Relaxed structures: La2Ru3Fe3Si4

In La2Ru3Fe3Si4, every La atom was replaced by Y, Nd, Gd or Lu. Each began in the structure of La2Ru3Fe3Si4, and the atoms and the lattice relaxed within its symmetry.

Lu2Ru3Fe3Si4 (P2/m), held on the lattice of La2Ru3Fe3Si4, spin-polarized, relaxed in PBEsol (VASP):
{"group": "P2/m", "cell": {"a": 5.281, "b": 7.211, "c": 5.435, "beta": 117.17}, "sites": [["Fe", "1c", 0, 0, 0.5], ["Fe", "1g", 0.5, 0, 0.5], ["Fe", "1h", 0.5, 0.5, 0.5], ["Lu", "2i", 0, 0.2525, 0], ["Ru", "1d", 0.5, 0, 0], ["Ru", "1e", 0.5, 0.5, 0], ["Ru", "1f", 0, 0.5, 0.5], ["Si", "4o", 0.3338, 0.2466, 0.6576]]}
